Relaxed structures: Sc3AsS2

Films of Sc3AsS2 with (10-10) faces were cut to different thicknesses. Each has the bulk's composition, and bare surfaces. Indices refer to the conventional cell of the ordered crystal (P-3m1). On the cubic axes of the simpler crystal in which S and As aren't told apart, (10-10) is of the type {211}. The in-plane lattice was held at the bulk's, and all atoms relaxed.

The (10-10) surface of Sc3AsS2 (P-3m1), 6.4 Å film, relaxed in r2SCAN:
12
Lattice="3.7495 0 0 0 9.1766 0 0 0 18.3554" pbc="T T F"
S 0 1.322 6.506
Sc 0 6.295 6.73
As 1.875 4.658 7.444
Sc 1.875 0.064 7.52
Sc 0 3.026 8.448
S 0 7.708 8.737
S 1.875 1.468 9.618
Sc 1.875 6.15 9.908
Sc 0 9.112 10.835
As 0 4.519 10.912
Sc 1.875 2.882 11.626
S 1.875 7.855 11.85

The (10-10) surface of Sc3AsS2 (P-3m1), 6.4 Å film, relaxed in PBEsol:
12
Lattice="3.7041 0 0 0 9.0665 0 0 0 18.3554" pbc="T T F"
S 0 1.329 6.532
Sc 0 6.179 6.759
As 1.852 4.56 7.444
Sc 1.852 0.094 7.579
Sc 0 2.965 8.51
S 0 7.613 8.708
S 1.852 1.454 9.648
Sc 1.852 6.101 9.845
Sc 0 8.973 10.776
As 0 4.507 10.911
Sc 1.852 2.888 11.596
S 1.852 7.738 11.824

The (10-10) surface of Sc3AsS2 (P-3m1), 6.4 Å film, relaxed in r2SCAN+SOC:
12
Lattice="3.7506 0 0 0 9.1731 0 0 0 18.3554" pbc="T T F"
S 0 1.322 6.506
Sc 0 6.291 6.73
As 1.875 4.655 7.443
Sc 1.875 0.065 7.52
Sc 0 3.026 8.449
S 0 7.705 8.737
S 1.875 1.468 9.619
Sc 1.875 6.147 9.906
Sc 0 9.108 10.835
As 0 4.518 10.913
Sc 1.875 2.882 11.626
S 1.875 7.851 11.849

The (10-10) surface of Sc3AsS2 (P-3m1), 9.6 Å film, relaxed in r2SCAN:
18
Lattice="3.7495 0 0 0 9.1766 0 0 0 21.5686" pbc="T T F"
S 0 1.328 6.543
Sc 0 6.293 6.691
As 1.875 4.626 7.336
Sc 1.875 0.097 7.569
Sc 0 3.057 8.477
S 0 7.708 8.712
S 1.875 1.527 9.692
Sc 1.875 6.125 9.711
Sc 0 0 10.784
As 0 4.588 10.784
Sc 1.875 3.052 11.857
S 1.875 7.65 11.876
S 0 1.468 12.856
Sc 0 6.12 13.091
Sc 1.875 9.08 13.999
As 1.875 4.551 14.232
Sc 0 2.884 14.877
S 0 7.848 15.026

The (10-10) surface of Sc3AsS2 (P-3m1), 9.6 Å film, relaxed in PBEsol:
18
Lattice="3.7041 0 0 0 9.0665 0 0 0 21.5686" pbc="T T F"
S 0 1.314 6.587
Sc 0 6.193 6.747
As 1.852 4.537 7.36
Sc 1.852 0.121 7.661
Sc 0 3.003 8.548
S 0 7.612 8.722
S 1.852 1.523 9.725
Sc 1.852 6.065 9.716
Sc 0 0 10.784
As 0 4.533 10.784
S 1.852 7.544 11.844
Sc 1.852 3.002 11.852
S 0 1.455 12.846
Sc 0 6.064 13.021
Sc 1.852 8.945 13.907
As 1.852 4.53 14.209
Sc 0 2.874 14.822
S 0 7.752 14.982

The (10-10) surface of Sc3AsS2 (P-3m1), 9.6 Å film, relaxed in r2SCAN+SOC:
18
Lattice="3.7506 0 0 0 9.1731 0 0 0 21.5686" pbc="T T F"
S 0 1.329 6.543
Sc 0 6.289 6.692
As 1.875 4.624 7.337
Sc 1.875 0.098 7.569
Sc 0 3.056 8.479
S 0 7.705 8.711
S 1.875 1.526 9.693
Sc 1.875 6.123 9.712
Sc 0 0 10.784
As 0 4.587 10.784
Sc 1.875 3.051 11.857
S 1.875 7.647 11.876
S 0 1.468 12.857
Sc 0 6.117 13.09
Sc 1.875 9.075 14
As 1.875 4.55 14.232
Sc 0 2.884 14.877
S 0 7.844 15.026

The (10-10) surface of Sc3AsS2 (P-3m1), 12.9 Å film, relaxed in r2SCAN:
24
Lattice="3.7495 0 0 0 9.1766 0 0 0 24.7819" pbc="T T F"
S 0 1.314 6.519
Sc 0 6.308 6.687
As 1.875 4.63 7.305
Sc 1.875 0.092 7.56
Sc 0 3.053 8.428
S 0 7.725 8.711
S 1.875 1.529 9.69
Sc 1.875 6.136 9.69
As 0 4.551 10.713
Sc 0 0.01 10.789
Sc 1.875 3.056 11.88
S 1.875 7.674 11.854
S 0 1.502 12.928
Sc 0 6.12 12.902
Sc 1.875 9.166 13.993
As 1.875 4.625 14.069
Sc 0 3.04 15.092
S 0 7.647 15.092
S 1.875 1.452 16.071
Sc 1.875 6.123 16.354
Sc 0 9.085 17.222
As 0 4.547 17.477
Sc 1.875 2.868 18.095
S 1.875 7.863 18.263

The (10-10) surface of Sc3AsS2 (P-3m1), 12.9 Å film, relaxed in PBEsol:
24
Lattice="3.7041 0 0 0 9.0665 0 0 0 24.7819" pbc="T T F"
S 0 1.292 6.573
Sc 0 6.213 6.76
As 1.852 4.544 7.346
Sc 1.852 0.104 7.664
Sc 0 2.99 8.501
S 0 7.63 8.742
S 1.852 1.529 9.733
Sc 1.852 6.082 9.71
As 0 4.497 10.732
Sc 0 0.01 10.799
Sc 1.852 3.005 11.894
S 1.852 7.583 11.855
S 0 1.484 12.927
Sc 0 6.061 12.888
Sc 1.852 9.057 13.983
As 1.852 4.569 14.05
S 0 7.538 15.049
Sc 0 2.984 15.072
S 1.852 1.437 16.039
Sc 1.852 6.077 16.281
Sc 0 8.963 17.118
As 0 4.523 17.436
Sc 1.852 2.853 18.022
S 1.852 7.775 18.209

The (10-10) surface of Sc3AsS2 (P-3m1), 12.9 Å film, relaxed in r2SCAN+SOC:
24
Lattice="3.7506 0 0 0 9.1731 0 0 0 24.7819" pbc="T T F"
S 0 1.314 6.519
Sc 0 6.306 6.686
As 1.875 4.628 7.304
Sc 1.875 0.092 7.56
Sc 0 3.053 8.428
S 0 7.722 8.71
S 1.875 1.529 9.691
Sc 1.875 6.134 9.689
As 0 4.55 10.714
Sc 0 0.01 10.789
Sc 1.875 3.054 11.879
S 1.875 7.671 11.853
S 0 1.502 12.929
Sc 0 6.119 12.902
Sc 1.875 9.163 13.992
As 1.875 4.623 14.068
Sc 0 3.039 15.093
S 0 7.644 15.091
S 1.875 1.451 16.071
Sc 1.875 6.12 16.354
Sc 0 9.081 17.222
As 0 4.545 17.478
Sc 1.875 2.867 18.095
S 1.875 7.859 18.262
